Relaxed structures: Ti4GaSiC2

In Ti4GaSiC2, every Ga atom was replaced by Zn, Ge or In. Each began in the structure of Ti4GaSiC2, and the atoms and the lattice relaxed within its symmetry.

Ti4GaSiC2 (P-6m2), relaxed in LDA (VASP):
{"group": "P-6m2", "cell": {"a": 3.015, "c": 12.893}, "sites": [["C", "2h", "1/3", "2/3", 0.2539], ["Ga", "1e", "2/3", "1/3", 0], ["Si", "1b", 0, 0, 0.5], ["Ti", "2g", 0, 0, 0.1666], ["Ti", "2i", "2/3", "1/3", 0.3443]]}

Ti4GeSiC2 (P-6m2), relaxed in PBEsol (our DFT code):
{"group": "P-6m2", "cell": {"a": 3.036, "c": 12.819}, "sites": [["C", "2h", "1/3", "2/3", 0.2518], ["Ge", "1e", "2/3", "1/3", 0], ["Si", "1b", 0, 0, 0.5], ["Ti", "2g", 0, 0, 0.1621], ["Ti", "2i", "2/3", "1/3", 0.3433]]}
